Relaxed structures: SrCuO2

In SrCuO2, one O atom in 16 (3-fold site) was replaced by N, F or S. All runs used one cell of 32 atoms, in which the atoms and the lattice relaxed.

SrCuO2 (Cmcm), relaxed in r2SCAN:
{"group": "Cmcm", "cell": {"a": 3.597, "b": 16.12, "c": 3.932}, "sites": [["Cu", "4c", 0, 0.4387, 0.75], ["O", "4c", 0, 0.3214, 0.75], ["O", "4c", 0, 0.4444, 0.25], ["Sr", "4c", 0, 0.1675, 0.75]]}

N substituting for O (3-fold site) in SrCuO2 (Cmcm), 1 in 16, relaxed in r2SCAN:
32
Lattice="0 0 7.8025 7.2284 0.0002 -3.9012 1.8073 8.0837 -3.9012" pbc="T T T"
O 7.227 5.164 -4.877
Cu 7.229 7.081 -4.877
Cu 5.418 1.018 -2.885
O 5.417 2.903 -2.915
Sr 5.428 5.38 -2.928
O 3.613 7.193 -2.925
O 7.23 7.209 -2.949
N 5.421 0.83 -0.975
O 1.773 0.89 -0.975
Sr 3.6 2.712 -0.975
Sr 7.244 2.708 -0.975
O 3.61 5.208 -0.975
O 7.233 5.194 -0.975
Cu 3.621 7.094 -0.975
Cu 7.23 7.082 -0.975
Cu 5.418 1.018 0.935
Cu 1.811 0.995 0.975
O 1.811 2.884 0.976
O 5.417 2.903 0.964
Sr 1.801 5.375 0.969
Sr 5.428 5.38 0.977
O 3.613 7.193 0.975
O 7.23 7.209 0.998
O 1.848 0.894 2.926
O 5.415 0.883 2.926
Sr 3.629 2.705 2.926
Sr 7.214 2.696 2.926
O 3.616 5.199 2.926
Cu 3.606 7.089 2.926
Cu 1.811 0.995 4.877
O 1.811 2.884 4.875
Sr 1.801 5.375 4.882

N substituting for O (3-fold site) in SrCuO2 (Cmcm), 1 in 16, relaxed in PBEsol:
32
Lattice="0 0 7.7688 7.1862 0.0005 -3.8844 1.7971 8.0289 -3.8844" pbc="T T T"
O 7.185 5.115 -4.856
Cu 7.187 7.023 -4.856
Cu 5.385 1.019 -2.871
O 5.385 2.896 -2.901
Sr 5.396 5.344 -2.915
O 3.592 7.142 -2.913
O 7.188 7.159 -2.929
N 5.39 0.824 -0.971
O 1.764 0.886 -0.971
Sr 3.581 2.695 -0.971
Sr 7.2 2.691 -0.971
O 7.191 5.148 -0.971
O 3.588 5.161 -0.971
Cu 3.598 7.04 -0.971
Cu 7.188 7.028 -0.971
Cu 5.385 1.019 0.929
Cu 1.801 0.995 0.971
O 1.801 2.875 0.972
O 5.385 2.896 0.959
Sr 1.79 5.337 0.965
Sr 5.396 5.344 0.973
O 3.592 7.142 0.971
O 7.188 7.159 0.987
O 1.837 0.891 2.913
O 5.384 0.879 2.913
Sr 3.608 2.688 2.913
Sr 7.172 2.678 2.913
O 3.594 5.153 2.913
Cu 3.586 7.034 2.913
Cu 1.801 0.995 4.856
O 1.801 2.875 4.854
Sr 1.79 5.337 4.862

F substituting for O (3-fold site) in SrCuO2 (Cmcm), 1 in 16, relaxed in r2SCAN:
32
Lattice="0 0 7.9565 7.1617 0.0004 -3.9782 1.7908 8.0749 -3.9782" pbc="T T T"
Sr 7.175 2.686 -4.973
O 7.161 5.121 -4.973
Cu 7.154 7.001 -4.973
Cu 5.358 0.98 -3.07
O 7.154 7.187 -3.064
O 5.365 2.866 -2.972
Sr 5.37 5.368 -2.978
O 3.589 7.185 -2.985
O 1.841 0.901 -0.995
F 5.365 0.946 -0.995
Sr 7.185 2.739 -0.995
Sr 3.556 2.753 -0.995
O 3.579 5.198 -0.995
O 7.164 5.176 -0.995
Cu 3.577 7.093 -0.995
Cu 7.152 7.07 -0.995
Cu 1.803 0.996 0.996
O 1.796 2.894 0.997
O 5.365 2.866 0.983
Sr 1.792 5.388 1.007
Sr 5.37 5.368 0.989
O 3.589 7.185 0.995
Cu 5.358 0.98 1.081
O 7.154 7.187 1.075
O 1.763 0.903 2.984
O 5.359 0.886 2.984
Sr 3.572 2.718 2.984
O 3.582 5.196 2.984
Cu 3.602 7.09 2.984
Cu 1.803 0.996 4.971
O 1.796 2.894 4.97
Sr 1.792 5.388 4.961

F substituting for O (3-fold site) in SrCuO2 (Cmcm), 1 in 16, relaxed in PBEsol:
32
Lattice="0 0 7.9275 7.1232 0.0006 -3.9638 1.7815 8.015 -3.9638" pbc="T T T"
Sr 7.135 2.665 -4.955
O 7.122 5.073 -4.955
Cu 7.115 6.943 -4.955
Cu 5.329 0.978 -3.056
O 7.115 7.13 -3.05
O 5.336 2.855 -2.962
Sr 5.341 5.327 -2.968
O 3.571 7.131 -2.974
O 1.83 0.897 -0.991
F 5.336 0.939 -0.991
Sr 3.535 2.735 -0.991
Sr 7.148 2.721 -0.991
O 7.126 5.129 -0.991
O 3.56 5.15 -0.991
Cu 3.559 7.035 -0.991
Cu 7.113 7.012 -0.991
Cu 1.795 0.996 0.992
O 1.787 2.884 0.994
O 5.336 2.855 0.98
Sr 1.783 5.348 1.004
Sr 5.341 5.327 0.986
O 3.571 7.131 0.992
Cu 5.329 0.978 1.074
O 7.115 7.13 1.068
O 1.755 0.9 2.973
O 5.329 0.879 2.973
Sr 3.554 2.698 2.973
O 3.563 5.147 2.973
Cu 3.584 7.032 2.973
Sr 1.783 5.348 4.942
Cu 1.795 0.996 4.953
O 1.787 2.884 4.952

S substituting for O (3-fold site) in SrCuO2 (Cmcm), 1 in 16, relaxed in r2SCAN:
32
Lattice="0 0 8.0424 7.2613 0.0035 -4.0212 1.8192 8.1207 -4.0212" pbc="T T T"
O 7.285 5.056 -5.027
Cu 7.254 6.885 -5.027
Cu 5.408 0.98 -3.127
O 5.421 2.902 -3.093
Sr 1.838 5.448 -3.019
Sr 5.43 5.391 -3.023
O 3.651 7.253 -3.019
O 7.244 7.172 -2.882
S 5.442 0.836 -1.005
O 1.801 0.929 -1.005
Sr 7.414 2.825 -1.005
Sr 3.488 2.853 -1.005
O 7.272 5.227 -1.005
O 3.634 5.288 -1.005
Cu 7.238 7.092 -1.005
Cu 3.661 7.176 -1.005
O 7.244 7.172 0.872
Cu 1.848 1.019 1.008
O 1.838 2.923 1.019
Sr 1.838 5.448 1.008
Sr 5.43 5.391 1.013
O 3.651 7.253 1.008
Cu 5.408 0.98 1.117
O 5.421 2.902 1.083
O 5.401 0.846 3.016
O 1.884 0.936 3.016
Sr 7.233 2.672 3.016
Sr 3.655 2.753 3.016
O 3.621 5.271 3.016
Cu 3.646 7.166 3.016
Cu 1.848 1.019 5.023
O 1.838 2.923 5.013

S substituting for O (3-fold site) in SrCuO2 (Cmcm), 1 in 16, relaxed in PBEsol:
32
Lattice="0 0 7.9871 7.2163 0.0026 -3.9935 1.807 8.0747 -3.9935" pbc="T T T"
O 7.239 5.011 -4.992
Cu 7.207 6.834 -4.992
Cu 5.371 0.991 -3.106
O 5.387 2.9 -3.058
Sr 1.825 5.413 -3.004
Sr 5.397 5.359 -2.995
O 3.628 7.209 -2.997
O 7.199 7.139 -2.905
S 5.401 0.826 -0.998
O 1.796 0.923 -0.998
Sr 3.468 2.837 -0.998
Sr 7.364 2.804 -0.998
O 3.609 5.247 -0.998
O 7.229 5.18 -0.998
Cu 7.193 7.045 -0.998
Cu 3.635 7.128 -0.998
O 7.199 7.139 0.909
Cu 1.84 1.019 1.001
O 1.828 2.915 1.012
Sr 1.825 5.413 1.007
Sr 5.397 5.359 0.998
O 3.628 7.209 1
Cu 5.371 0.991 1.109
O 5.387 2.9 1.061
O 5.366 0.846 2.995
O 1.87 0.931 2.995
Sr 3.63 2.741 2.995
Sr 7.191 2.653 2.995
O 3.601 5.228 2.995
Cu 3.626 7.116 2.995
Cu 1.84 1.019 4.989
O 1.828 2.915 4.978
